Relaxed structures: Zr2AgAl2

One point defect at a time was put into Zr2AgAl2: Ag-on-Al antisite; Zr vacancy; Ag-on-Zr antisite. The perfect cell has 40 atoms. Its lattice was held, and the atoms relaxed.

Zr2AgAl2 (P4/mbm), relaxed in r2SCAN+rVV10:
{"group": "P4/mbm", "cell": {"a": 6.64, "c": 4.296}, "sites": [["Ag", "2b", 0, 0, 0.5], ["Al", "4h", 0.1371, 0.6371, 0.5], ["Zr", "4g", 0.1642, 0.3358, 0]]}

A neutral Ag-on-Al antisite in Zr2AgAl2 (P4/mbm), 40-atom cell, relaxed in r2SCAN:
{"group": "Imm2", "cell": {"a": 9.416, "b": 17.231, "c": 9.416}, "sites": [["Ag", "2a", 0, 0, 0.8658], ["Ag", "4c", 0.2406, 0.5, 0.2472], ["Ag", "4c", 0.2492, 0, 0.2504], ["Ag", "8e", 0.2499, 0.2503, 0.7499], ["Al", "2a", 0, 0, 0.1351], ["Al", "2b", 0, 0.5, 0.1326], ["Al", "2b", 0, 0.5, 0.8604], ["Al", "4c", 0.1371, 0.5, 0.501], ["Al", "4c", 0.1372, 0, 0.5022], ["Al", "4d", 0, 0.249, 0.864], ["Al", "4d", 0, 0.2503, 0.1377], ["Al", "8e", 0.1363, 0.2494, 0.4995], ["Zr", "4d", 0, 0.1245, 0.3349], ["Zr", "4d", 0, 0.1252, 0.6653], ["Zr", "4d", 0, 0.3736, 0.6647], ["Zr", "4d", 0, 0.3754, 0.3357], ["Zr", "8e", 0.1644, 0.3745, 0.9984], ["Zr", "8e", 0.167, 0.1266, 0.0022]]}

A neutral Ag-on-Al antisite in Zr2AgAl2 (P4/mbm), 40-atom cell, relaxed in PBEsol:
{"group": "Imm2", "cell": {"a": 9.363, "b": 17.043, "c": 9.363}, "sites": [["Ag", "2a", 0, 0, 0.8663], ["Ag", "4c", 0.2412, 0.5, 0.2473], ["Ag", "4c", 0.2494, 0, 0.2503], ["Ag", "8e", 0.2499, 0.2497, 0.25], ["Al", "2a", 0, 0, 0.1356], ["Al", "2b", 0, 0.5, 0.1334], ["Al", "2b", 0, 0.5, 0.8603], ["Al", "4c", 0.1373, 0.5, 0.5007], ["Al", "4c", 0.1377, 0, 0.5018], ["Al", "4d", 0, 0.249, 0.8633], ["Al", "4d", 0, 0.2502, 0.1378], ["Al", "8e", 0.1367, 0.2494, 0.4999], ["Zr", "4d", 0, 0.1246, 0.3354], ["Zr", "4d", 0, 0.1249, 0.6656], ["Zr", "4d", 0, 0.3737, 0.6644], ["Zr", "4d", 0, 0.375, 0.336], ["Zr", "8e", 0.164, 0.3744, 0.9984], ["Zr", "8e", 0.1667, 0.1264, 0.0016]]}

A neutral Zr vacancy in Zr2AgAl2 (P4/mbm), 40-atom cell, relaxed in r2SCAN:
{"group": "Imm2", "cell": {"a": 9.416, "b": 17.231, "c": 9.416}, "sites": [["Ag", "8e", 0.2455, 0.3681, 0.2531], ["Ag", "8e", 0.2477, 0.1251, 0.2508], ["Al", "4d", 0, 0.1142, 0.8429], ["Al", "4d", 0, 0.1236, 0.1264], ["Al", "4d", 0, 0.3732, 0.1399], ["Al", "4d", 0, 0.3753, 0.8633], ["Al", "8e", 0.1356, 0.1199, 0.5081], ["Al", "8e", 0.136, 0.374, 0.5013], ["Zr", "2a", 0, 0, 0.3318], ["Zr", "2b", 0, 0.5, 0.3371], ["Zr", "2b", 0, 0.5, 0.665], ["Zr", "4c", 0.1601, 0.5, 0.0006], ["Zr", "4c", 0.1697, 0, 0.0017], ["Zr", "4d", 0, 0.2443, 0.3371], ["Zr", "4d", 0, 0.2508, 0.6678], ["Zr", "8e", 0.1654, 0.2506, 0.9975]]}

A neutral Zr vacancy in Zr2AgAl2 (P4/mbm), 40-atom cell, relaxed in PBEsol:
{"group": "Imm2", "cell": {"a": 9.363, "b": 17.043, "c": 9.363}, "sites": [["Ag", "8e", 0.2451, 0.3674, 0.2534], ["Ag", "8e", 0.2472, 0.1249, 0.2513], ["Al", "4d", 0, 0.1116, 0.8402], ["Al", "4d", 0, 0.124, 0.1255], ["Al", "4d", 0, 0.373, 0.1399], ["Al", "4d", 0, 0.375, 0.8624], ["Al", "8e", 0.1359, 0.1195, 0.5087], ["Al", "8e", 0.1362, 0.3737, 0.502], ["Zr", "2a", 0, 0, 0.3299], ["Zr", "2b", 0, 0.5, 0.3374], ["Zr", "2b", 0, 0.5, 0.6647], ["Zr", "4c", 0.159, 0.5, 0.0001], ["Zr", "4c", 0.1703, 0, 0.0036], ["Zr", "4d", 0, 0.244, 0.3377], ["Zr", "4d", 0, 0.2502, 0.6679], ["Zr", "8e", 0.1652, 0.2506, 0.997]]}

A neutral Ag-on-Zr antisite in Zr2AgAl2 (P4/mbm), 40-atom cell, relaxed in r2SCAN:
{"group": "Imm2", "cell": {"a": 9.416, "b": 17.231, "c": 9.416}, "sites": [["Ag", "2a", 0, 0, 0.6699], ["Ag", "8e", 0.2464, 0.3691, 0.2518], ["Ag", "8e", 0.248, 0.1238, 0.2507], ["Al", "4d", 0, 0.1225, 0.8506], ["Al", "4d", 0, 0.1226, 0.1275], ["Al", "4d", 0, 0.3732, 0.1405], ["Al", "4d", 0, 0.3767, 0.8653], ["Al", "8e", 0.1356, 0.1224, 0.5051], ["Al", "8e", 0.1366, 0.3749, 0.5004], ["Zr", "2a", 0, 0, 0.3323], ["Zr", "2b", 0, 0.5, 0.3372], ["Zr", "2b", 0, 0.5, 0.6648], ["Zr", "4c", 0.1627, 0.5, 0.0045], ["Zr", "4c", 0.1672, 0, 0.9933], ["Zr", "4d", 0, 0.2443, 0.3368], ["Zr", "4d", 0, 0.2542, 0.6666], ["Zr", "8e", 0.1651, 0.2504, 0.9985]]}

A neutral Ag-on-Zr antisite in Zr2AgAl2 (P4/mbm), 40-atom cell, relaxed in PBEsol:
{"group": "Imm2", "cell": {"a": 9.363, "b": 17.043, "c": 9.363}, "sites": [["Ag", "2a", 0, 0, 0.6687], ["Ag", "8e", 0.2463, 0.3684, 0.252], ["Ag", "8e", 0.2478, 0.1233, 0.251], ["Al", "4d", 0, 0.1225, 0.8499], ["Al", "4d", 0, 0.1226, 0.1275], ["Al", "4d", 0, 0.373, 0.1409], ["Al", "4d", 0, 0.3768, 0.865], ["Al", "8e", 0.1358, 0.1224, 0.5054], ["Al", "8e", 0.137, 0.3748, 0.5007], ["Zr", "2a", 0, 0, 0.3316], ["Zr", "2b", 0, 0.5, 0.3374], ["Zr", "2b", 0, 0.5, 0.6642], ["Zr", "4c", 0.1625, 0.5, 0.0055], ["Zr", "4c", 0.167, 0, 0.9922], ["Zr", "4d", 0, 0.2441, 0.3371], ["Zr", "4d", 0, 0.2543, 0.6664], ["Zr", "8e", 0.1648, 0.2504, 0.9982]]}

A neutral Ag-on-Zr antisite in Zr2AgAl2 (P4/mbm), 40-atom cell, relaxed in r2SCAN+rVV10:
{"group": "Imm2", "cell": {"a": 9.391, "b": 17.185, "c": 9.391}, "sites": [["Ag", "2a", 0, 0, 0.6699], ["Ag", "8e", 0.2464, 0.3691, 0.2518], ["Ag", "8e", 0.2479, 0.1238, 0.2508], ["Al", "4d", 0, 0.1224, 0.8502], ["Al", "4d", 0, 0.1225, 0.1273], ["Al", "4d", 0, 0.3731, 0.1406], ["Al", "4d", 0, 0.3767, 0.8653], ["Al", "8e", 0.1355, 0.1224, 0.5053], ["Al", "8e", 0.1367, 0.3749, 0.5005], ["Zr", "2a", 0, 0, 0.332], ["Zr", "2b", 0, 0.5, 0.337], ["Zr", "2b", 0, 0.5, 0.665], ["Zr", "4c", 0.163, 0.5, 0.0049], ["Zr", "4c", 0.1674, 0, 0.9929], ["Zr", "4d", 0, 0.2443, 0.3366], ["Zr", "4d", 0, 0.2542, 0.6667], ["Zr", "8e", 0.1653, 0.2504, 0.9984]]}
